Computed properties of LaRu2NiGa4 (R-3m)

The starting structure is a calculated one from the Alexandria database (agm004791591).

The geometry is from r2SCAN (our DFT code, 500 eV cutoff) under symmetry constraints. Single-point runs followed with the hybrid HSE06 (our DFT code). Values from PBEsol (our DFT code) and the machine-learned potential SevenNet-l3i5 follow a separate relaxation.

Computing times, on virtual CPUs of a shared AMD EPYC server
Method | k-points | One run
r2SCAN (our DFT code) | 10×10×10 | 62 s on 2 CPUs
r2SCAN (VASP) | 10×10×10 | not given
PBEsol (our DFT code) | 10×10×10 | 66 s on 1 CPU
r2SCAN+rVV10 (our DFT code) | 10×10×10 | 73 s on 1 CPU
HSE06 (our DFT code) | 10×10×10 | 62 s on 16 CPUs
HSE12s (our DFT code) | 10×10×10 | 68 s on 16 CPUs
SevenNet-l3i5 | n/a | under 1 s on 1 CPU
One run is the wall time to compute the 8-atom cell from scratch, at fixed geometry with those k-points, plus any analysis of its bands, orbitals and charges, which differs between methods.

The properties listed below are for a state with no moment on Ni. HSE06 tends to make a metal's bands too wide and its moments too large, so a GGA is often nearer to measurement. The density of states is a broadened average over interpolated bands, and can be 20% or more from the value at the Fermi level itself.

The crystal is trigonal, R-3m (No. 166, hexagonal axes), with a = 4.197 Å, c = 26.616 Å. Its sites are Ni 3b (0, 0, 1/2); Ga 6c (0, 0, 0.1324), 6c (0, 0, 0.4074); Ru 6c (0, 0, 0.2276); La 3a (0, 0, 0).

Property | r2SCAN | HSE06 | PBEsol | SevenNet-l3i5
Formation energy (eV/atom) | −0.457 | n/a | −0.426 | −0.471
Volume per atom (Å³) | 16.92 | n/a | 16.56 | 16.97
Bulk modulus (GPa) | n/a | n/a | 125 | 123
Density of states at E_F (states/eV per atom) | 0.55 | 0.42 | 0.56 | n/a
Shear modulus (GPa) | n/a | n/a | 53 | 35
Debye temperature from elasticity (K) | n/a | n/a | 327 | 269
Highest phonon at Γ (cm⁻¹) | n/a | n/a | 235 | 265

It has no band gap in r2SCAN. It has none in HSE06 or HSE12s either.

At 0 K, PBEsol finds no imaginary vibration at the zone centre.